Relaxed structures: AuMnC2O6

Hydrostatic pressure was applied to AuMnC2O6. The atoms and the lattice relaxed at each pressure.

AuMnC2O6 (R-3), spin-polarized, unstable to distortion according to a learned potential, relaxed in PW91 (SIESTA):
{"group": "R-3", "cell": {"a": 4.865, "c": 16.565}, "sites": [["Au", "3a", 0, 0, 0], ["C", "6c", 0, 0, 0.2379], ["Mn", "3b", 0, 0, 0.5], ["O", "18f", 0.0354, 0.2852, 0.239]]}

AuMnC2O6 (R-3), at 5 GPa, spin-polarized, relaxed in LDA (VASP):
{"group": "R-3", "cell": {"a": 4.736, "c": 15.057}, "sites": [["Au", "3a", 0, 0, 0], ["C", "6c", 0, 0, 0.2395], ["Mn", "3b", 0, 0, 0.5], ["O", "18f", 0.0406, 0.2895, 0.2409]]}

AuMnC2O6 (R-3), at 5 GPa, spin-polarized, relaxed in PW91 (SIESTA):
{"group": "R-3", "cell": {"a": 4.854, "c": 15.7}, "sites": [["Au", "3a", 0, 0, 0], ["C", "6c", 0, 0, 0.2401], ["Mn", "3b", 0, 0, 0.5], ["O", "18f", 0.0381, 0.286, 0.2414]]}

AuMnC2O6 (R-3), at 10 GPa, spin-polarized, relaxed in LDA (VASP):
{"group": "R-3", "cell": {"a": 4.73, "c": 14.512}, "sites": [["Au", "3a", 0, 0, 0], ["C", "6c", 0, 0, 0.2404], ["Mn", "3b", 0, 0, 0.5], ["O", "18f", 0.043, 0.42, 0.9088]]}

AuMnC2O6 (R-3), at 10 GPa, spin-polarized, relaxed in PW91 (SIESTA):
{"group": "R-3", "cell": {"a": 4.842, "c": 15.086}, "sites": [["Au", "3a", 0, 0, 0], ["C", "6c", 0, 0, 0.2412], ["Mn", "3b", 0, 0, 0.5], ["O", "18f", 0.0403, 0.2867, 0.2426]]}

AuMnC2O6 (R-3), at 20 GPa, spin-polarized, relaxed in LDA (VASP):
{"group": "R-3", "cell": {"a": 4.674, "c": 13.52}, "sites": [["Au", "3a", 0, 0, 0], ["C", "6c", 0, 0, 0.2379], ["Mn", "3b", 0, 0, 0.5], ["O", "18f", 0.0383, 0.6165, 0.9073]]}
